Relaxed structures: TaNbO5

In TaNbO5, a fraction x of the Nb atoms was replaced by V. Every composition used one cell of 14 atoms with 2 of these sites, and the atoms and the lattice relaxed.

Ta2NbVO10 (Pm), unstable to distortion according to a learned potential, relaxed in PBEsol (VASP):
{"group": "Pm", "cell": {"a": 6.656, "b": 3.745, "c": 7.616, "beta": 103.48}, "sites": [["Nb", "1a", 0.2073, 0, 0.1643], ["O", "1a", 0.1114, 0, 0.3977], ["O", "1a", 0.1533, 0, 0.9053], ["O", "1a", 0.4916, 0, 0.2409], ["O", "1a", 0.5251, 0, 0.7566], ["O", "1a", 0.8495, 0, 0.0868], ["O", "1a", 0.8862, 0, 0.6132], ["O", "1b", 0.167, 0.5, 0.1694], ["O", "1b", 0.2533, 0.5, 0.6525], ["O", "1b", 0.7727, 0.5, 0.3628], ["O", "1b", 0.8095, 0.5, 0.8353], ["Ta", "1a", 0.1999, 0, 0.6672], ["Ta", "1a", 0.7915, 0, 0.3223], ["V", "1a", 0.7816, 0, 0.8256]]}

TaVO5 (P2/m), unstable to distortion according to a learned potential, relaxed in PBEsol (VASP):
{"group": "P2/m", "cell": {"a": 6.517, "b": 3.609, "c": 7.469, "beta": 100.21}, "sites": [["O", "2m", 0.1007, 0, 0.3815], ["O", "2m", 0.162, 0, 0.906], ["O", "2m", 0.4706, 0, 0.2254], ["O", "2n", 0.1765, 0.5, 0.1556], ["O", "2n", 0.2775, 0.5, 0.6163], ["Ta", "2m", 0.2109, 0, 0.6631], ["V", "2m", 0.2136, 0, 0.1584]]}
